Monoclinic InAuI2 from first principles

This crystal was modelled from TlAuI2 (C2/m) by replacing Tl by In.

Method
Our DFT code relaxed the cell in r2SCAN, with our DFT code's soft PAW datasets, plane waves to 500 eV, Gaussian smearing of 0.02 eV. A copy was also relaxed with the hybrid B1WC (VASP) and PBEsol (our DFT code).

Computing times, on virtual CPUs of a shared AMD EPYC server
Method | k-points | One run
r2SCAN (our DFT code) | 6×6×5 | 48 s on 1 CPU
PBEsol (our DFT code) | 6×6×5 | 35 s on 1 CPU
TPSS (VASP) | 6×6×5 | not given
B1WC (VASP) | 3×3×3 | not given
One run is the wall time to compute the 4-atom cell from scratch, at fixed geometry with those k-points, plus any analysis of its bands, orbitals and charges, which differs between methods. Semilocal runs correct the energies, forces and stresses of B1WC (VASP) for a coarse k-mesh, and a single run's time leaves them out.

The cell's proportions changed by 32% as it relaxed. The relaxed crystal lies within 0.1 Å of the higher symmetry Immm. In a test of crystals so near a higher symmetry, about one in twenty had stopped over 1 meV per atom short of its minimum. The B1WC k-mesh misses a band edge, which was reached by a step of 0.30 eV along the r2SCAN bands. Spin-orbit coupling is left out of the properties listed below, though the crystal holds I. The formation energy's elemental references include the I2 molecule. B1WC is a global hybrid on the Wu-Cohen GGA, made for ferroelectric oxides.

Properties
Band gap (eV): r2SCAN gives 0.62, B1WC gives 0.79, PBEsol gives 0.06
Formation energy (eV/atom): r2SCAN gives −0.412, PBEsol gives −0.340
Volume per atom (Å³): r2SCAN gives 40.32, B1WC gives 38.03, PBEsol gives 37.73
Bulk modulus (GPa): PBEsol gives 15

In r2SCAN the gap is indirect; the valence edge is mainly In s and I p. PBEsol+D3(BJ) in the program GPAW disagrees on the volume per atom, giving 34.26 Å³. SOGGA11 in the program VASP has no result, as its relaxation didn't settle in 14 steps. Local-orbital PBEsol+D3(BJ) in the program SIESTA has no result, as it relaxes the parent to another structure.

Stability
At 0 K, r2SCAN finds a vibration that is very soft or unstable, though PBEsol finds no imaginary vibration at the zone centre.

Structure
{"space_group": "C2/m (No. 12)", "abc_angstrom": [10.657, 6.159, 5.882], "angles": [90, 123.35, 90], "sites": [["I", "4i", 0.7081, 0, 0.2086], ["Au", "2c", 0, 0, 0.5], ["In", "2a", 0, 0, 0]]}